Computed properties of HgGaN3O6 (R3)

HgGaN3O6 was built from CdTlN3O6 (R3) by replacing Cd by Hg, then replacing Tl by Ga.

We optimised the atoms and lattice with plane-wave HSE06 in VASP, keeping the symmetry. We then ran SG4 (VASP) on the result. For comparison we relaxed it with r2SCAN (VASP) and PBEsol (VASP).

Computing times, on virtual CPUs of a shared AMD EPYC server
Method | k-points | One run
HSE06 (VASP) | 3×3×3 | 5.9 min on 8 CPUs
PBEsol (VASP) | 5×5×5 | 2.2 min on 1 CPU
r2SCAN (VASP) | 5×5×5 | 3.9 min on 1 CPU
SG4 (VASP) | 5×5×5 | 2.3 min on 1 CPU
mBJ (VASP) | 5×5×5 | 6.8 min on 1 CPU
HSE06+BSE (VASP) | 5×5×5 | 14 min on 16 CPUs
One run is the wall time to compute the 11-atom cell from scratch, at fixed geometry with those k-points, plus any analysis of its bands, orbitals and charges, which differs between methods. Semilocal runs correct the energies, forces and stresses of HSE06 (VASP) for a coarse k-mesh, and a single run's time leaves them out. The time of a method with +BSE in its name includes its semilocal bands and screening, but not the run whose gap it borrows.

Spin-orbit coupling is left out of the properties listed below, though the crystal holds Hg. SG4 is a GGA for solids, built on the semiclassical atom's expansion to fourth order. SG4 typically makes a semiconductor's gap 1.2 eV too narrow. The HSE06 k-mesh is coarse, which can put its gap about 0.05 eV off.

Band gap (eV): HSE06 gives 2.64, r2SCAN gives 1.61, PBEsol gives 1.15, SG4 gives 1.12
Formation energy (eV/atom): HSE06 gives −0.175, r2SCAN gives −0.224, PBEsol gives −0.323
Volume per atom (Å³): HSE06 gives 15.25, r2SCAN gives 14.79, PBEsol gives 14.79
Harmonic-mean electron mass (m_e): HSE06 gives 0.461, r2SCAN gives 0.504, PBEsol gives 0.430, SG4 gives 0.393

In HSE06 the gap is indirect; the valence edge is mainly O p and N p. The machine-learned potential MACE-MPA-0 has no result, as it relaxes the crystal to another structure. Excitons were added by the Bethe-Salpeter equation (HSE06+BSE, in VASP), on r2SCAN bands moved rigidly to the gap of HSE06. In tests, such excitons' binding energies lay 10 to 90% above those of published calculations. The ions are held still. In a polar crystal their screening weakens the real binding, at times severalfold if it is well under 1 eV. In HSE06+BSE, the lowest direct exciton's binding energy is 1.44 eV. The binding energy counts from the smallest direct gap, and that exciton is dark or weak.

data_HgGaN3O6
_symmetry_space_group_name_H-M 'R3'
_symmetry_Int_Tables_number 146
_cell_length_a 7.787
_cell_length_b 7.787
_cell_length_c 9.584
_cell_angle_alpha 90
_cell_angle_beta 90
_cell_angle_gamma 120
loop_
_atom_site_label
_atom_site_fract_x
_atom_site_fract_y
_atom_site_fract_z
N1 0.5609 0.0576 0.001
O1 0.2272 0.2355 0.3085
O2 0.4737 0.061 0.1093
Hg1 0 0 0.4888
Ga1 0 0 0.9402

Ga has 3 O at 2.46 Å.